Al7As5Sb2 (R3m)

Al7As5Sb2 was derived from In7As5Sb2 (R3m; itself made from InAs by substitution) by replacing In by Al.

Method
The geometry is from r2SCAN (VASP, 450 eV cutoff) under symmetry constraints. Single-point runs followed with the hybrid HSE06 (VASP). Values from PBEsol (VASP) follow a separate relaxation.

Computing times, on virtual CPUs of a shared Intel Xeon server
Method | k-points | One run
r2SCAN (VASP) | 7×7×7 | 6 min on 2 CPUs
PBEsol (VASP) | 7×7×7 | 3.5 min on 2 CPUs
HSE06 (VASP) | 4×4×4 | 8.1 min on 16 CPUs
One run is the wall time to compute the 14-atom cell from scratch, at fixed geometry with those k-points, plus any analysis of its bands, orbitals and charges, which differs between methods.

Spin-orbit coupling is left out of the properties listed below, though the crystal holds Sb.

Structure
data_Al7As5Sb2
_symmetry_space_group_name_H-M 'R3m'
_symmetry_Int_Tables_number 160
_cell_length_a 4.115
_cell_length_b 4.115
_cell_length_c 70.708
_cell_angle_alpha 90
_cell_angle_beta 90
_cell_angle_gamma 120
loop_
_atom_site_label
_atom_site_fract_x
_atom_site_fract_y
_atom_site_fract_z
As1 0 0 0.9981
As2 0 0 0.2857
As3 0 0 0.5732
As4 0 0 0.8607
As5 0 0 0.7106
Al1 0 0 0.3205
Al2 0 0 0.608
Al3 0 0 0.8955
Al4 0 0 0.1831
Al5 0 0 0.4642
Al6 0 0 0.7454
Al7 0 0 0.033
Sb1 0 0 0.1454
Sb2 0 0 0.4267

Properties
Property | r2SCAN | HSE06 | PBEsol
Band gap (eV) | 0.79 | 1.11 | 0.42
Formation energy (eV/atom) | −0.488 | n/a | −0.311
Volume per atom (Å³) | 24.69 | n/a | 24.68
Harmonic-mean electron mass (m_e) | 0.336 | n/a | 0.329
Harmonic-mean hole mass (m_e) | 0.31 | n/a | 0.28

In r2SCAN the gap is indirect; the valence edge is mainly Sb p; the conduction edge is mainly Al p and As s.

Stability
At 0 K, the machine-learned potential PET-OMAD-S+D3(BJ) finds no imaginary vibration in a supercell of 56 atoms.